Relaxed structures: NdFeAuSi3

In NdFeAuSi3, every Au atom was replaced by Cu or Ag. Each began in the structure of NdFeAuSi3, and the atoms and the lattice relaxed within its symmetry.

NdFeCuSi3 (P-6m2), held on the lattice of NdFeAuSi3, spin-polarized, relaxed in PBE (VASP):
{"group": "P-6m2", "cell": {"a": 5.363, "c": 3.976}, "sites": [["Cu", "1c", "1/3", "2/3", 0], ["Fe", "1a", 0, 0, 0], ["Nd", "1e", "2/3", "1/3", 0], ["Si", "3k", 0.1614, 0.3227, 0.5]]}
